Relaxed structures: Ag6InSn

One point defect at a time was put into Ag6InSn: Ag vacancy (site 1 of 2); In vacancy. The perfect cell has 32 atoms. Its lattice was held, and the atoms relaxed.

Ag6InSn (P4/mmm), relaxed in r2SCAN:
{"group": "P4/mmm", "cell": {"a": 5.905, "c": 4.271}, "sites": [["Ag", "2f", 0, 0.5, 0], ["Ag", "4k", 0.2482, 0.2482, 0.5], ["In", "1a", 0, 0, 0], ["Sn", "1c", 0.5, 0.5, 0]]}

Ag6InSn (P4/mmm), relaxed in PBEsol:
{"group": "P4/mmm", "cell": {"a": 5.855, "c": 4.194}, "sites": [["Ag", "2f", 0, 0.5, 0], ["Ag", "4k", 0.2483, 0.2483, 0.5], ["In", "1a", 0, 0, 0], ["Sn", "1c", 0.5, 0.5, 0]]}

A neutral Ag vacancy (site 1 of 2) in Ag6InSn (P4/mmm), 32-atom cell, relaxed in r2SCAN:
{"group": "Fmm2", "cell": {"a": 8.542, "b": 16.701, "c": 16.701}, "sites": [["Ag", "4a", 0, 0, 0.3751], ["Ag", "4a", 0, 0, 0.626], ["Ag", "4a", 0, 0, 0.8745], ["Ag", "8c", 0, 0.1217, 0.2473], ["Ag", "8c", 0, 0.1239, 0.7509], ["Ag", "8c", 0, 0.1239, 0.0024], ["Ag", "8c", 0, 0.1259, 0.499], ["Ag", "8c", 0, 0.2478, 0.1242], ["Ag", "8c", 0, 0.2494, 0.8757], ["Ag", "16e", 0.248, 0.1251, 0.625], ["Ag", "16e", 0.2491, 0.1238, 0.3749], ["In", "8b", 0.25, 0.25, 0.4999], ["In", "8d", 0.2448, 0, 0.2466], ["Sn", "8b", 0.25, 0.25, 0.2497], ["Sn", "8d", 0.245, 0, 0.0035]]}

A neutral Ag vacancy (site 1 of 2) in Ag6InSn (P4/mmm), 32-atom cell, relaxed in PBEsol:
{"group": "Fmm2", "cell": {"a": 8.388, "b": 16.561, "c": 16.561}, "sites": [["Ag", "4a", 0, 0, 0.3755], ["Ag", "4a", 0, 0, 0.6259], ["Ag", "4a", 0, 0, 0.8742], ["Ag", "8c", 0, 0.1225, 0.2479], ["Ag", "8c", 0, 0.1238, 0.7506], ["Ag", "8c", 0, 0.1246, 0.0017], ["Ag", "8c", 0, 0.1256, 0.4993], ["Ag", "8c", 0, 0.2483, 0.1242], ["Ag", "8c", 0, 0.2496, 0.8756], ["Ag", "16e", 0.2486, 0.1252, 0.625], ["Ag", "16e", 0.2493, 0.1236, 0.3749], ["In", "8b", 0.25, 0.25, 0.4996], ["In", "8d", 0.2437, 0, 0.2464], ["Sn", "8b", 0.25, 0.25, 0.25], ["Sn", "8d", 0.2435, 0, 0.004]]}

A neutral In vacancy in Ag6InSn (P4/mmm), 32-atom cell, relaxed in r2SCAN:
{"group": "I4/mmm", "cell": {"a": 11.809, "c": 8.542}, "sites": [["Ag", "8i", 0, 0.2388, 0], ["Ag", "8j", 0, 0.2526, 0.5], ["Ag", "16k", 0.1244, 0.3756, 0.25], ["Ag", "16m", 0.1227, 0.1227, 0.2529], ["In", "2b", 0, 0, 0.5], ["In", "4c", 0, 0.5, 0], ["Sn", "8h", 0.2452, 0.2452, 0]]}

A neutral In vacancy in Ag6InSn (P4/mmm), 32-atom cell, relaxed in PBEsol:
{"group": "I4/mmm", "cell": {"a": 11.71, "c": 8.388}, "sites": [["Ag", "8i", 0, 0.2412, 0], ["Ag", "8j", 0, 0.2518, 0.5], ["Ag", "16k", 0.1245, 0.3755, 0.25], ["Ag", "16m", 0.1226, 0.1226, 0.2512], ["In", "2b", 0, 0, 0.5], ["In", "4c", 0, 0.5, 0], ["Sn", "8h", 0.2466, 0.2466, 0]]}
